Relaxed structures: Ba2LaTaO6

Hydrostatic pressure was applied to Ba2LaTaO6. The atoms and the lattice relaxed at each pressure.

Ba2LaTaO6 (R-3), at 4 GPa, relaxed in PBE (Quantum ESPRESSO):
{"group": "R-3", "cell": {"a": 6.142, "c": 14.718}, "sites": [["Ba", "6c", 0, 0, 0.2524], ["La", "3a", 0, 0, 0], ["O", "18f", 0.0328, 0.5791, 0.2449], ["Ta", "3b", 0, 0, 0.5]]}

Ba2LaTaO6 (R-3), at 8 GPa, relaxed in PBE (Quantum ESPRESSO):
{"group": "R-3", "cell": {"a": 6.097, "c": 14.529}, "sites": [["Ba", "6c", 0, 0, 0.2521], ["La", "3a", 0, 0, 0], ["O", "18f", 0.0327, 0.5815, 0.2453], ["Ta", "3b", 0, 0, 0.5]]}

Ba2LaTaO6 (R-3), at 16 GPa, relaxed in PBE (Quantum ESPRESSO):
{"group": "R-3", "cell": {"a": 6.026, "c": 14.182}, "sites": [["Ba", "6c", 0, 0, 0.2513], ["La", "3a", 0, 0, 0], ["O", "18f", 0.0328, 0.586, 0.2462], ["Ta", "3b", 0, 0, 0.5]]}
